Orthorhombic TaSi2C2Sn from first principles

This crystal was modelled from GeSi2C2Sn (Imm2; itself made from SiC by substitution) by replacing Ge by Ta.

How was it computed?
Structure relaxed by PBEsol in our DFT code. Relaxed separately: the machine-learned potential MACE-MPA-0.

Computing times, on virtual CPUs of a shared Intel Xeon (Granite Rapids) server
Method | k-points | One run
PBEsol (our DFT code) | 12×12×12 | 3.3 min on 1 CPU
r2SCAN (VASP) | 12×12×12 | not given
MACE-MPA-0 | n/a | under 1 s on 1 CPU
One run is the wall time to compute the 6-atom cell from scratch, at fixed geometry with those k-points, plus any analysis of its bands, orbitals and charges, which differs between methods.

The cell's proportions changed by 41% as it relaxed. The density of states is a broadened average over interpolated bands, and can be 20% or more from the value at the Fermi level itself. The formation energy's elemental references include diamond-cubic C.

What does the calculation predict?
Property | PBEsol | MACE-MPA-0
Formation energy (eV/atom) | 0.284 | 0.255
Volume per atom (Å³) | 14.50 | 14.84
Density of states at E_F (states/eV per atom) | 0.40 | n/a

It has no band gap in PBEsol, and the states at the Fermi level are mainly Ta d and C p.

What is known of its stability?
At 0 K, MACE-MPA-0 finds it unstable against strain. In PBEsol it is unstable against its elements.

Where are the atoms?
The crystal is orthorhombic (Imm2). Its primitive cell in POSCAR format:
TaSi2C2Sn
1.0
0 -3.0035 0
-3.0499 0 0
1.5249 -1.5018 -9.4961
C Si Ta Sn
2 2 1 1
Direct
0.0324 0.9676 0.9351
0.6473 0.3527 0.7054
0.2065 0.2935 0.5871
0.5888 0.9112 0.8224
0.3226 0.6774 0.3549
0.9525 0.5475 0.0951